Relaxed structures: Ta2CrC2

In Ta2CrC2, the spins of the Cr atoms were started parallel, alternating in sign from one plane of Cr to the next, or absent. The atoms, the lattice and the sizes of the moments relaxed in each state.

Ta2CrC2 (R-3m), spins ferromagnetic, relaxed in PBEsol (VASP):
{"group": "R-3m", "cell": {"a": 3.096, "c": 20.943}, "sites": [["C", "6c", 0, 0, 0.3862], ["Cr", "3a", 0, 0, 0], ["Ta", "6c", 0, 0, 0.2252]]}

Ta2CrC2 (R-3m), spins alternating (0001) planes, relaxed in PBEsol (VASP):
{"group": "R-3m", "cell": {"a": 3.094, "c": 20.962}, "sites": [["C", "6c", 0, 0, 0.3861], ["Cr", "3a", 0, 0, 0], ["Ta", "6c", 0, 0, 0.225]]}

Ta2CrC2 (started in R-3m), spins alternating (11-20) planes, relaxed in PBEsol (VASP):
{"group": "C2/m", "cell": {"a": 5.303, "b": 3.103, "c": 7.249, "beta": 103.89}, "sites": [["C", "4i", 0.1124, 0.5, 0.8397], ["Cr", "2a", 0, 0, 0], ["Ta", "4i", 0.2244, 0, 0.6733]]}

Ta2CrC2 (R-3m), no spin, relaxed in PBEsol (VASP):
{"group": "R-3m", "cell": {"a": 3.079, "c": 21.0}, "sites": [["C", "6c", 0, 0, 0.3861], ["Cr", "3a", 0, 0, 0], ["Ta", "6c", 0, 0, 0.2249]]}
